Computed properties of TiSi4C5 (I-4m2)

This crystal was built from SnSi4C5 (I-4m2; itself made from SiC by substitution) by replacing Sn by Ti.

PBEsol: plane-wave DFT, gave the structure
PBE0: hybrid DFT, at the PBEsol geometry
PET-OMat-S: machine-learned potential, relaxed for itself

Computing times, on virtual CPUs of a shared Intel Xeon (Granite Rapids) server
Method | k-points | One run
PBEsol | 11×11×11 | 1.7 min on 1 CPU
r2SCAN | 11×11×11 | 95 s on 1 CPU
PBE0 | 6×6×6 | 3.4 min on 2 CPUs
PET-OMat-S | n/a | under 1 s on 1 CPU
One run is the wall time to compute the 10-atom cell from scratch, at fixed geometry with those k-points, plus any analysis of its bands, orbitals and charges, which differs between methods.

The formation energy's elemental references include diamond-cubic C.

The crystal is tetragonal (I-4m2). Its primitive cell in POSCAR format:
TiSi4C5
1.0
-1.5582 1.5582 11.1626
1.5582 -1.5582 11.1626
1.5582 1.5582 -11.1626
C Si Ti
5 4 1
Direct
0.8068 0.8068 0
0.4033 0.4033 0
0 0 0
0.5967 0.5967 0
0.1932 0.1932 0
0.4516 0.9516 0.5
0.0484 0.5484 0.5
0.6458 0.1458 0.5
0.8542 0.3542 0.5
0.25 0.75 0.5

Ti has 4 C at 2.01 Å; Si has 4 C at 1.88 to 1.91 Å.

Property | Method and value
Band gap (eV) | PBEsol gives 0.90, PBE0 gives 2.47
Formation energy (eV/atom) | PBEsol gives −0.170, PET-OMat-S gives −0.174
Volume per atom (Å³) | PBEsol gives 10.84, PET-OMat-S gives 11.05
Bulk modulus (GPa) | PET-OMat-S gives 192
Harmonic-mean hole mass (m_e) | PBEsol gives 0.62

In PBEsol the gap is nearly direct; the valence edge is mainly C p; the conduction edge is mainly Ti d, Si p and C s. The tight-binding model GFN1-xTB disagrees on the harmonic-mean hole mass, giving 1.10 m_e.

At 0 K, PET-OMat-S finds no imaginary vibration at the zone centre.